Relaxed structures: As4P3Br3

A uniaxial stress strained a sheet of As4P3Br3 along a shortest lattice vector. Positive strain is tensile. The atoms and the rest of the lattice relaxed, so that the only stress is the imposed one.

A sheet of As4P3Br3, -2.4% uniaxial strain along a shortest lattice vector, relaxed in PBE (GPAW):
10
Lattice="-1.7808 -12.388 0 3.5615 0 0 0 0 16.8753" pbc="T T F"
P 1.781 -2.497 6.296
Br 1.781 -8.665 6.73
As 0 -0.94 6.884
As 0 -5.95 8.023
As 1.781 -3.028 8.581
As 0 -8.45 8.7
Br 0 -11.74 9.11
P 0 -1.517 9.234
P 1.781 -5.228 9.477
Br 1.781 -8.272 10.658

A sheet of As4P3Br3, -1.2% uniaxial strain along a shortest lattice vector, relaxed in PBE (GPAW):
10
Lattice="-1.8026 -12.3686 0 3.6053 0 0 0 0 16.8753" pbc="T T F"
P 1.803 -2.492 6.327
Br 1.803 -8.615 6.706
As 0 -0.941 6.909
As 0 -5.928 8.024
As 1.803 -3.019 8.609
As 0 -8.435 8.666
Br 0 -11.731 9.104
P 0 -1.519 9.255
P 1.803 -5.228 9.481
Br 1.803 -8.292 10.613

A sheet of As4P3Br3, +1.2% uniaxial strain along a shortest lattice vector, relaxed in PBE (GPAW):
10
Lattice="-1.8464 -12.342 0 3.6929 0 0 0 0 16.8753" pbc="T T F"
P 1.846 -2.549 6.341
Br 1.846 -8.526 6.756
As 0 -0.994 6.864
As 0 -5.891 8.078
As 1.846 -3.001 8.635
As 0 -8.394 8.693
Br 0 -11.72 8.969
P 0 -1.508 9.222
P 1.846 -5.201 9.522
Br 1.846 -8.296 10.615

A sheet of As4P3Br3, +2.4% uniaxial strain along a shortest lattice vector, relaxed in PBE (GPAW):
10
Lattice="-1.8683 -12.3205 0 3.7367 0 0 0 0 16.8753" pbc="T T F"
P 1.868 -2.615 6.365
Br 1.868 -8.432 6.761
As 0 -1.051 6.831
As 0 -5.85 8.13
As 0 -8.361 8.689
As 1.868 -2.989 8.671
Br 0 -11.699 8.866
P 0 -1.489 9.203
P 1.868 -5.182 9.576
Br 1.868 -8.313 10.601

A sheet of As4P3Br3, +2.4% uniaxial strain along a shortest lattice vector, other dimensions held, relaxed in PBE (GPAW):
10
Lattice="-1.8683 -12.3561 0 3.7367 0 0 0 0 16.8753" pbc="T T F"
P 1.868 -2.626 6.365
Br 1.868 -8.45 6.763
As 0 -1.061 6.83
As 0 -5.866 8.131
As 0 -8.376 8.691
As 1.868 -3 8.671
Br 0 -11.745 8.864
P 0 -1.499 9.201
P 1.868 -5.194 9.576
Br 1.868 -8.327 10.602
